V2Cu3Au (Pm)

V2Cu3Au was built from VAu2 (Cmcm) by replacing 75% of the Au by Cu in an ordered pattern.

How was it computed?
We optimised the atoms and lattice with plane-wave PBEsol in GPAW, keeping the symmetry. We then ran r2SCAN (VASP) on the result. For comparison we relaxed it with the machine-learned potential PET-OMat-S.

Computing times, on virtual CPUs of a shared AMD EPYC server
Method | k-points | One run
PBEsol (GPAW) | 9×9×8 | 2.5 min on 8 CPUs
r2SCAN (VASP) | 9×9×8 | not given
PET-OMat-S | n/a | under 1 s on 1 CPU
One run is the wall time to compute the 6-atom cell from scratch, at fixed geometry with those k-points, plus any analysis of its bands, orbitals and charges, which differs between methods.

The density of states is a broadened average over interpolated bands, and can be 20% or more from the value at the Fermi level itself.

Where are the atoms?
The crystal is monoclinic (Pm). Its primitive cell in extended XYZ format, in Å:
6
Lattice="3.8465 -2.2632 0 3.948 2.4386 0 0 0 4.2595" pbc="T T T"
V 3.983 -1.563 1.065
V 3.848 1.695 3.195
Cu 5.244 0.799 1.065
Cu 5.133 -0.613 3.195
Cu 2.681 0.878 1.065
Au 2.494 -0.669 3.195

What does the calculation predict?
Property | Method and value
Formation energy (eV/atom) | PBEsol gives 0.106, PET-OMat-S gives 0.107
Volume per atom (Å³) | PBEsol gives 13.00, PET-OMat-S gives 13.41
Bulk modulus (GPa) | PET-OMat-S gives 147
Density of states within 0.4 eV of E_F (states/eV per atom) | PBEsol gives 0.92, r2SCAN gives 0.74

It has no band gap in PBEsol, and the states at the Fermi level are mainly V d.

What is known of its stability?
At 0 K, PET-OMat-S finds no imaginary vibration in a supercell of 48 atoms. In PBEsol it is unstable against its elements.